Computed properties of WRuP2 (Pmn21)

The starting structure is that of RuP (Pnma), with half of the Ru replaced by W in one ordered arrangement.

PBEsol: plane-wave DFT (VASP), gave the structure
PET-MAD-S 1.6: machine-learned potential, relaxed for itself

Computing times, on virtual CPUs of a shared server
Method | k-points | One run
PBEsol (VASP) | 13×7×6 | 2.6 min on 1 CPU
PET-MAD-S 1.6 | n/a | under 1 s on 1 CPU
One run is the wall time to compute the 8-atom cell from scratch, at fixed geometry with those k-points, plus any analysis of its bands, orbitals and charges, which differs between methods.

The density of states is a broadened average over interpolated bands, and can be 20% or more from the value at the Fermi level itself. The formation energy's elemental references include orthorhombic P.

The crystal is orthorhombic (Pmn21). Its primitive cell in extended XYZ format, in Å:
8
Lattice="3.0368 0 0 0 5.7994 0 0 0 6.2188" pbc="T T T"
P 1.518 0.354 5.857
P 0 2.569 0.363
P 1.518 3.23 3.472
P 0 5.446 2.747
Ru 0 1.557 4.34
Ru 1.518 4.242 1.231
W 1.518 1.344 1.878
W 0 4.455 4.987

At 0 K, PET-MAD-S 1.6 finds no imaginary vibration in a supercell of 16 atoms.

Formation energy (eV/atom): PBEsol gives −0.471, PET-MAD-S 1.6 gives −0.419
Volume per atom (Å³): PBEsol gives 13.69, PET-MAD-S 1.6 gives 13.95
Bulk modulus (GPa): PET-MAD-S 1.6 gives 182
Density of states at E_F (states/eV per atom): PBEsol gives 0.60

It has no band gap in PBEsol, and the states at the Fermi level are mainly Ru d and W d.